Al5Sb4Bi (R3m)

Al5Sb4Bi was derived from Ga5Sb4Bi (R3m; itself made from GaSb by substitution) by replacing Ga by Al.

Method
Structure relaxed by PBE in the program VASP. Also run on that structure: the hybrid PBE0 (VASP). Relaxed separately: the machine-learned potential PET-OMat-S+D3(BJ).

Computing times, on virtual CPUs of a shared server
Method | k-points | One run
PBE (VASP) | 6×6×6 | 2.8 min on 1 CPU
PBE0 (VASP) | 3×3×3 | 6.7 min on 2 CPUs
PET-OMat-S+D3(BJ) | n/a | under 1 s on 1 CPU
One run is the wall time to compute the 10-atom cell from scratch, at fixed geometry with those k-points, plus any analysis of its bands, orbitals and charges, which differs between methods.

Spin-orbit coupling is left out of the properties listed below, though the crystal holds Bi.

Structure
data_Al5Sb4Bi
_symmetry_space_group_name_H-M 'R3m'
_symmetry_Int_Tables_number 160
_cell_length_a 4.436
_cell_length_b 4.436
_cell_length_c 54.261
_cell_angle_alpha 90
_cell_angle_beta 90
_cell_angle_gamma 120
loop_
_atom_site_label
_atom_site_fract_x
_atom_site_fract_y
_atom_site_fract_z
Al1 0 0 0.0006
Al2 0 0 0.4
Al3 0 0 0.7994
Al4 0 0 0.1988
Al5 0 0 0.6012
Sb1 0 0 0.3503
Sb2 0 0 0.7496
Sb3 0 0 0.1491
Sb4 0 0 0.9508
Bi1 0 0 0.5501

Stability
At 0 K, PET-OMat-S+D3(BJ) finds no imaginary vibration in a supercell of 40 atoms.

Properties
Property | Method and value
Band gap (eV) | PBE gives 0.70, PBE0 gives 1.94
Formation energy (eV/atom) | PBE gives −0.115, PET-OMat-S+D3(BJ) gives −0.004
Volume per atom (Å³) | PBE gives 30.82, PET-OMat-S+D3(BJ) gives 29.71
Bulk modulus (GPa) | PET-OMat-S+D3(BJ) gives 52
Harmonic-mean electron mass (m_e) | PBE gives 0.050
Harmonic-mean hole mass (m_e) | PBE gives 0.12

In PBE the gap is direct; the valence edge is mainly Bi p and Sb p; the conduction edge is mainly Al s and Sb s.